Monoclinic BaCoPtGa2 from first principles

The starting structure is that of BaPt2Ga2 (P21/c), with the Pt on one of its sites replaced by Co.

Method
VASP relaxed the atoms and the lattice in PBE, with PBE PAW potentials (Co, Ga_d, Ba_sv_GW, Pt), a 520 eV cutoff, Gaussian smearing of 0.1 eV and 3×4×3 k-points along the computed cell's own vectors. The spins are collinear and spin–orbit coupling is left out, so no moment has an orbital part. An atom's moment is the part within a sphere round it, so the atoms' moments needn't add up to the cell's.

Computing times, on virtual CPUs of a shared server
Method | k-points | Work | Runs | Total CPU time
PBE (VASP) | 3×4×3 | 1 cell of 20 atoms, relaxed | 6 | 7.1 h
A total includes any relaxation, mostly from another method's geometry, and further runs for band edges, spin states, other properties or references, whose cells and meshes can differ.

The atoms moved far, or the cell changed much in shape, as it relaxed. So its bonds may not be those of the starting structure. The PBE formation energy is against the pure elements, each relaxed by the same method, and has no fitted corrections. In a test on known compounds, such values lay typically 0.05 eV per atom from measured enthalpies, and over 0.18 in one case of ten. It doesn't show whether the crystal is stable against other compounds.

Structure
The crystal is monoclinic (P21/c). Its 20-atom cell in extended XYZ format, in Å:
20
Lattice="8.1794 0 0.1692 0 6.6126 0 -0.6196 0 8.0502" pbc="T T T"
Co 0.807 6.053 0.677
Co 0.497 3.866 4.702
Co 6.753 0.56 7.542
Co 7.063 2.747 3.517
Ga 4.338 0.428 7.124
Ga -0.122 5.427 6.385
Ga 4.648 2.878 3.099
Ga 3.222 6.185 1.095
Ga 7.372 2.121 5.86
Ga 7.682 1.185 1.835
Ga 2.912 3.734 5.121
Ga 0.188 4.492 2.36
Ba 1.889 0.702 4.053
Ba 5.98 4.008 0.142
Ba 1.58 2.605 8.078
Ba 5.67 5.911 4.167
Pt 5.199 1.083 1.506
Pt 2.361 5.53 6.714
Pt 2.671 4.389 2.689
Pt 4.889 2.223 5.531

Spin moments in μB, in the same order of atoms:
PBE: 0.00 0.00 0.00 0.00 0.00 0.00 0.00 0.00 0.00 0.00 0.00 0.00 0.00 0.00 0.00 0.00 0.00 0.00 0.00 0.00

Results
Property | Method and value
Net spin moment of the 20-atom cell | PBE gives 0.00 μB
Formation energy | PBE gives −0.510 eV/atom
Volume | PBE gives 21.81 Å³ per atom

In PBE the state given has no atom with a moment of 0.1 μB or more, and no gap or one of under 0.1 eV. Its spins started with sizes of 2.5 μB on Co. The crystal was first relaxed from a start with parallel spins, and two other patterns of signs were then tried at that geometry. Both ended with much the same moments as the first. An order that wasn't tried may lie lower. The relaxation kept the symmetry of the atoms and their starting spins. Any distortions of under 0.02 Å were then averaged out.